Relaxed structures: Ba2ZrSnO6

The amount of N in Ba2ZrSnO6 was varied, by putting it in place of one O atom (next to 2 Sn) in cells of 20 and 10 atoms. In each cell the atoms and the lattice relaxed.

Ba2ZrSnO6 (P4/mmm), relaxed in r2SCAN (VASP):
{"group": "P4/mmm", "cell": {"a": 5.884, "c": 4.188}, "sites": [["Ba", "2e", 0, 0.5, 0.5], ["O", "1b", 0, 0, 0.5], ["O", "1d", 0.5, 0.5, 0.5], ["O", "4j", 0.2516, 0.2516, 0], ["Sn", "1c", 0.5, 0.5, 0], ["Zr", "1a", 0, 0, 0]]}

N substituting for O (next to 2 Sn) in Ba2ZrSnO6 (P4/mmm), 8.33% N, spin-polarized, relaxed in r2SCAN (VASP):
{"group": "I4/mmm", "cell": {"a": 8.348, "c": 8.41}, "sites": [["Ba", "8h", 0.2482, 0.2482, 0], ["N", "2b", 0, 0, 0.5], ["O", "2a", 0, 0, 0], ["O", "4c", 0, 0.5, 0], ["O", "16n", 0, 0.2491, 0.2464], ["Sn", "4e", 0, 0, 0.248], ["Zr", "4d", 0, 0.5, 0.25]]}

N substituting for O (next to 2 Sn) in Ba2ZrSnO6 (P4/mmm), 8.33% N, spin-polarized, relaxed in PBEsol (VASP):
{"group": "I4/mmm", "cell": {"a": 8.312, "c": 8.368}, "sites": [["Ba", "8h", 0.2482, 0.2482, 0], ["N", "2b", 0, 0, 0.5], ["O", "2a", 0, 0, 0], ["O", "4c", 0, 0.5, 0], ["O", "16n", 0, 0.2498, 0.246], ["Sn", "4e", 0, 0, 0.2488], ["Zr", "4d", 0, 0.5, 0.25]]}

N substituting for O (next to 2 Sn) in Ba2ZrSnO6 (P4/mmm), 8.33% N, spin-polarized, relaxed in LDA (SIESTA):
{"group": "I4/mmm", "cell": {"a": 8.268, "c": 8.311}, "sites": [["Ba", "8h", 0.2477, 0.2477, 0], ["N", "2b", 0, 0, 0.5], ["O", "2a", 0, 0, 0], ["O", "4c", 0, 0.5, 0], ["O", "16n", 0, 0.2507, 0.246], ["Sn", "4e", 0, 0, 0.2496], ["Zr", "4d", 0, 0.5, 0.25]]}

N substituting for O (next to 2 Sn) in Ba2ZrSnO6 (P4/mmm), 16.7% N, spin-polarized, relaxed in r2SCAN (VASP):
10
Lattice="4.2273 0 0 0 -4.1807 -4.1807 0 4.1807 -4.1807" pbc="T T T"
O 0 0 -6.268
O 0 -2.088 -4.181
Sn 0 0 -4.181
N 2.114 0 -4.181
O 0 2.088 -4.181
Ba 2.114 -2.09 -2.09
O 0 0 -2.093
Ba 2.114 2.09 -2.09
Zr 0 0 0
O 2.114 0 0

N substituting for O (next to 2 Sn) in Ba2ZrSnO6 (P4/mmm), 16.7% N, spin-polarized, relaxed in PBEsol (VASP):
10
Lattice="4.1992 0 0 0 -4.1651 -4.1651 0 4.1651 -4.1651" pbc="T T T"
O 0 0 -6.251
O 0 -2.086 -4.165
Sn 0 0 -4.165
N 2.1 0 -4.165
O 0 2.086 -4.165
Ba 2.1 -2.083 -2.083
O 0 0 -2.079
Ba 2.1 2.083 -2.083
Zr 0 0 0
O 2.1 0 0

N substituting for O (next to 2 Sn) in Ba2ZrSnO6 (P4/mmm), 16.7% N, spin-polarized, relaxed in LDA (SIESTA):
10
Lattice="4.1675 0 0 0 -4.1449 -4.1449 0 4.1449 -4.1449" pbc="T T T"
O 0 0 -6.228
O 0 -2.083 -4.145
Sn 0 0 -4.145
N 2.084 0 -4.145
O 0 2.083 -4.145
Ba 2.084 -2.072 -2.072
O 0 0 -2.062
Ba 2.084 2.072 -2.072
Zr 0 0 0
O 2.084 0 0
